Relaxed structures: Ba3SrAg4Se6

In Ba3SrAg4Se6, every Se atom was replaced by S or Te. Each began in the structure of Ba3SrAg4Se6, and the atoms and the lattice relaxed within its symmetry.

Ba3SrAg4Se6 (Cm), relaxed in OFR2 (VASP):
{"group": "Cm", "cell": {"a": 15.976, "b": 4.33, "c": 12.771, "beta": 121.82}, "sites": [["Ag", "2a", 0.0391, 0, 0.33], ["Ag", "2a", 0.0838, 0.5, 0.6644], ["Ag", "2a", 0.4111, 0, 0.3305], ["Ag", "2a", 0.4582, 0.5, 0.668], ["Ba", "2a", 0.1008, 0.5, 0.9562], ["Ba", "2a", 0.2636, 0, 0.6588], ["Ba", "2a", 0.4042, 0, 0.0501], ["Se", "2a", 0.0952, 0, 0.1664], ["Se", "2a", 0.1151, 0.5, 0.4736], ["Se", "2a", 0.1635, 0, 0.8191], ["Se", "2a", 0.3335, 0.5, 0.1809], ["Se", "2a", 0.3804, 0, 0.5168], ["Se", "2a", 0.4151, 0.5, 0.8447], ["Sr", "2a", 0.2365, 0.5, 0.3407]]}

Ba3SrAg4S6 (Cm), relaxed in PBEsol (our DFT code):
{"group": "Cm", "cell": {"a": 15.464, "b": 4.169, "c": 12.314, "beta": 122.23}, "sites": [["Ag", "2a", 0.0453, 0, 0.334], ["Ag", "2a", 0.0913, 0.5, 0.6677], ["Ag", "2a", 0.4157, 0, 0.3388], ["Ag", "2a", 0.4568, 0.5, 0.6675], ["Ba", "2a", 0.0966, 0.5, 0.9509], ["Ba", "2a", 0.2357, 0.5, 0.3403], ["Ba", "2a", 0.3971, 0, 0.0426], ["S", "2a", 0.082, 0, 0.1553], ["S", "2a", 0.1203, 0.5, 0.4831], ["S", "2a", 0.1638, 0, 0.8154], ["S", "2a", 0.3393, 0.5, 0.185], ["S", "2a", 0.3851, 0, 0.5269], ["S", "2a", 0.4065, 0.5, 0.8329], ["Sr", "2a", 0.2645, 0, 0.6596]]}

Ba3SrAg4S6 (Cm), relaxed in r2SCAN (our DFT code):
{"group": "Cm", "cell": {"a": 15.72, "b": 4.233, "c": 12.516, "beta": 122.06}, "sites": [["Ag", "2a", 0.0427, 0, 0.3327], ["Ag", "2a", 0.0812, 0.5, 0.6576], ["Ag", "2a", 0.4114, 0, 0.3351], ["Ag", "2a", 0.4553, 0.5, 0.6662], ["Ba", "2a", 0.1035, 0.5, 0.9585], ["Ba", "2a", 0.2641, 0, 0.6606], ["Ba", "2a", 0.4029, 0, 0.0486], ["S", "2a", 0.0951, 0, 0.1683], ["S", "2a", 0.117, 0.5, 0.4731], ["S", "2a", 0.1601, 0, 0.8153], ["S", "2a", 0.3368, 0.5, 0.1845], ["S", "2a", 0.3775, 0, 0.5158], ["S", "2a", 0.4168, 0.5, 0.8443], ["Sr", "2a", 0.2357, 0.5, 0.3393]]}

Ba3SrAg4S6 (Cm), relaxed in OFR2 (VASP):
{"group": "Cm", "cell": {"a": 15.506, "b": 4.184, "c": 12.367, "beta": 122.08}, "sites": [["Ag", "2a", 0.0428, 0, 0.3322], ["Ag", "2a", 0.0833, 0.5, 0.6605], ["Ag", "2a", 0.4099, 0, 0.3331], ["Ag", "2a", 0.4552, 0.5, 0.6664], ["Ba", "2a", 0.103, 0.5, 0.9581], ["Ba", "2a", 0.2644, 0, 0.6605], ["Ba", "2a", 0.4029, 0, 0.0483], ["S", "2a", 0.0941, 0, 0.1667], ["S", "2a", 0.1165, 0.5, 0.4738], ["S", "2a", 0.1615, 0, 0.8168], ["S", "2a", 0.3357, 0.5, 0.1831], ["S", "2a", 0.3783, 0, 0.5161], ["S", "2a", 0.4171, 0.5, 0.8449], ["Sr", "2a", 0.2353, 0.5, 0.3395]]}

Ba3SrAg4Te6 (Cm), relaxed in PBEsol (our DFT code):
{"group": "Cm", "cell": {"a": 16.876, "b": 4.564, "c": 13.34, "beta": 121.62}, "sites": [["Ag", "2a", 0.0324, 0, 0.3264], ["Ag", "2a", 0.0877, 0.5, 0.6709], ["Ag", "2a", 0.409, 0, 0.3248], ["Ag", "2a", 0.463, 0.5, 0.6708], ["Ba", "2a", 0.0965, 0.5, 0.9523], ["Ba", "2a", 0.2612, 0, 0.6527], ["Ba", "2a", 0.4079, 0, 0.0541], ["Sr", "2a", 0.2399, 0.5, 0.3465], ["Te", "2a", 0.0972, 0, 0.1688], ["Te", "2a", 0.1082, 0.5, 0.4698], ["Te", "2a", 0.165, 0, 0.8192], ["Te", "2a", 0.3314, 0.5, 0.1801], ["Te", "2a", 0.3885, 0, 0.5214], ["Te", "2a", 0.412, 0.5, 0.8422]]}

Ba3SrAg4Te6 (Cm), relaxed in r2SCAN (our DFT code):
{"group": "Cm", "cell": {"a": 17.215, "b": 4.641, "c": 13.607, "beta": 121.55}, "sites": [["Ag", "2a", 0.0333, 0, 0.3281], ["Ag", "2a", 0.0844, 0.5, 0.6676], ["Ag", "2a", 0.4121, 0, 0.3278], ["Ag", "2a", 0.4624, 0.5, 0.6692], ["Ba", "2a", 0.0981, 0.5, 0.9545], ["Ba", "2a", 0.2615, 0, 0.6545], ["Ba", "2a", 0.4066, 0, 0.0525], ["Sr", "2a", 0.2392, 0.5, 0.3447], ["Te", "2a", 0.0972, 0, 0.1697], ["Te", "2a", 0.1106, 0.5, 0.4704], ["Te", "2a", 0.1628, 0, 0.8174], ["Te", "2a", 0.3337, 0.5, 0.1821], ["Te", "2a", 0.3858, 0, 0.5198], ["Te", "2a", 0.4123, 0.5, 0.8417]]}

Ba3SrAg4Te6 (Cm), relaxed in OFR2 (VASP):
{"group": "Cm", "cell": {"a": 16.934, "b": 4.576, "c": 13.4, "beta": 121.51}, "sites": [["Ag", "2a", 0.0331, 0, 0.3274], ["Ag", "2a", 0.0867, 0.5, 0.6697], ["Ag", "2a", 0.4101, 0, 0.3258], ["Ag", "2a", 0.4626, 0.5, 0.6699], ["Ba", "2a", 0.0976, 0.5, 0.954], ["Ba", "2a", 0.2616, 0, 0.6539], ["Ba", "2a", 0.4068, 0, 0.0524], ["Sr", "2a", 0.2393, 0.5, 0.3455], ["Te", "2a", 0.0968, 0, 0.1685], ["Te", "2a", 0.1097, 0.5, 0.4706], ["Te", "2a", 0.1643, 0, 0.8192], ["Te", "2a", 0.3322, 0.5, 0.1804], ["Te", "2a", 0.387, 0, 0.5204], ["Te", "2a", 0.4122, 0.5, 0.8422]]}

Ba3SrAg4S6 (Cm), held on the lattice of Ba3SrAg4Se6, relaxed in HSE06 (our DFT code):
{"group": "Cm", "cell": {"a": 16.269, "b": 4.396, "c": 12.959, "beta": 122.19}, "sites": [["Ag", "2a", 0.0492, 0, 0.341], ["Ag", "2a", 0.0729, 0.5, 0.6443], ["Ag", "2a", 0.4148, 0, 0.343], ["Ag", "2a", 0.4502, 0.5, 0.6618], ["Ba", "2a", 0.0993, 0.5, 0.9425], ["Ba", "2a", 0.2644, 0, 0.6639], ["Ba", "2a", 0.4146, 0, 0.0676], ["S", "2a", 0.0939, 0, 0.1733], ["S", "2a", 0.1198, 0.5, 0.4747], ["S", "2a", 0.1488, 0, 0.801], ["S", "2a", 0.3447, 0.5, 0.1934], ["S", "2a", 0.3733, 0, 0.5144], ["S", "2a", 0.4184, 0.5, 0.8412], ["Sr", "2a", 0.2357, 0.5, 0.338]]}

Ba3SrAg4S6 (Cm), held on the lattice of Ba3SrAg4Se6, relaxed in PBEsol (our DFT code):
{"group": "Cm", "cell": {"a": 15.937, "b": 4.321, "c": 12.733, "beta": 121.95}, "sites": [["Ag", "2a", 0.0486, 0, 0.3384], ["Ag", "2a", 0.0852, 0.5, 0.6599], ["Ag", "2a", 0.4243, 0, 0.3494], ["Ag", "2a", 0.4529, 0.5, 0.6603], ["Ba", "2a", 0.0874, 0.5, 0.9345], ["Ba", "2a", 0.2359, 0.5, 0.3386], ["Ba", "2a", 0.4009, 0, 0.0562], ["S", "2a", 0.0804, 0, 0.1592], ["S", "2a", 0.1232, 0.5, 0.4848], ["S", "2a", 0.1572, 0, 0.8062], ["S", "2a", 0.3491, 0.5, 0.1984], ["S", "2a", 0.3834, 0, 0.5257], ["S", "2a", 0.4077, 0.5, 0.8274], ["Sr", "2a", 0.2637, 0, 0.6608]]}

Ba3SrAg4S6 (Cm), held on the lattice of Ba3SrAg4Se6, relaxed in r2SCAN (our DFT code):
{"group": "Cm", "cell": {"a": 16.222, "b": 4.385, "c": 12.942, "beta": 121.82}, "sites": [["Ag", "2a", 0.0461, 0, 0.3392], ["Ag", "2a", 0.0718, 0.5, 0.6461], ["Ag", "2a", 0.4177, 0, 0.3429], ["Ag", "2a", 0.4531, 0.5, 0.6631], ["Ba", "2a", 0.1005, 0.5, 0.9464], ["Ba", "2a", 0.264, 0, 0.6627], ["Ba", "2a", 0.4117, 0, 0.0633], ["S", "2a", 0.094, 0, 0.1732], ["S", "2a", 0.1188, 0.5, 0.4745], ["S", "2a", 0.1512, 0, 0.8039], ["S", "2a", 0.3428, 0.5, 0.192], ["S", "2a", 0.3743, 0, 0.5138], ["S", "2a", 0.4181, 0.5, 0.841], ["Sr", "2a", 0.2361, 0.5, 0.3379]]}

Ba3SrAg4S6 (Cm), held on the lattice of Ba3SrAg4Se6, relaxed in OFR2 (VASP):
{"group": "Cm", "cell": {"a": 15.976, "b": 4.33, "c": 12.77, "beta": 121.81}, "sites": [["Ag", "2a", 0.0462, 0, 0.3383], ["Ag", "2a", 0.0753, 0.5, 0.6511], ["Ag", "2a", 0.4156, 0, 0.3398], ["Ag", "2a", 0.4528, 0.5, 0.663], ["Ba", "2a", 0.1005, 0.5, 0.9475], ["Ba", "2a", 0.2643, 0, 0.6621], ["Ba", "2a", 0.41, 0, 0.0612], ["S", "2a", 0.0927, 0, 0.1711], ["S", "2a", 0.1181, 0.5, 0.475], ["S", "2a", 0.1533, 0, 0.8059], ["S", "2a", 0.3412, 0.5, 0.1905], ["S", "2a", 0.3757, 0, 0.5145], ["S", "2a", 0.4185, 0.5, 0.8417], ["Sr", "2a", 0.2357, 0.5, 0.3383]]}
